Monoclinic Sc2Ge2Te7 from first principles

This crystal was modelled from Sc2Ge2O7 (C2/m) by replacing O by Te.

Method
We optimised the atoms and lattice with plane-wave r2SCAN in our DFT code, keeping the symmetry. We then ran mTASK (VASP) on the result. For comparison we relaxed it with PBEsol (our DFT code).

Computing times, on virtual CPUs of a shared AMD EPYC server
Method | k-points | One run
r2SCAN (our DFT code) | 5×5×5 | 1.8 min on 2 CPUs
r2SCAN (VASP) | 5×5×5 | not given
PBEsol (our DFT code) | 5×5×5 | 90 s on 1 CPU
rSCAN (VASP) | 5×5×5 | not given
mTASK (VASP) | 5×5×5 | not given
HSE06 (our DFT code) | 3×3×3 | 72 s on 2 CPUs
One run is the wall time to compute the 11-atom cell from scratch, at fixed geometry with those k-points, plus any analysis of its bands, orbitals and charges, which differs between methods.

A machine-learned potential finds that this structure, once disturbed, distorts and gains at least 79 meV per atom. mTASK is a more strongly nonlocal form of the meta-GGA TASK, made for the gaps of low-dimensional materials. The density of states is a broadened average over interpolated bands, and can be 20% or more from the value at the Fermi level itself.

Properties
Property | Method and value
Formation energy (eV/atom) | r2SCAN gives −0.457, PBEsol gives −0.348
Volume per atom (Å³) | r2SCAN gives 35.01, PBEsol gives 33.17
Bulk modulus (GPa) | PBEsol gives 28
Density of states within 0.4 eV of E_F (states/eV per atom) | r2SCAN gives 0.43, PBEsol gives 0.45, mTASK gives 0.31
Shear modulus (GPa) | PBEsol gives 10
Debye temperature from elasticity (K) | PBEsol gives 148

It has no band gap in r2SCAN, and the states at the Fermi level are mainly Te p. The machine-learned potential MACE-MPA-0 has no result, as it relaxes the crystal to another structure.

Stability
At 0 K, PBEsol finds it unstable, with imaginary vibration at the zone centre (down to 88i cm⁻¹).

Structure
The crystal is monoclinic (C2/m). Its primitive cell in extended XYZ format, in Å:
11
Lattice="4.8534 -5.9999 0.0516 4.8534 5.9999 0.0516 -1.471 0 6.5964" pbc="T T T"
Te -0.736 0 3.298
Te 2.969 0 5.018
Te 5.267 0 1.681
Te 2.192 2.31 1.447
Te 6.044 -2.31 5.252
Te 6.044 2.31 5.252
Te 2.192 -2.31 1.447
Sc 4.853 -2.341 0.052
Sc 4.853 2.341 0.052
Ge 1.753 0 2.662
Ge 6.483 0 4.038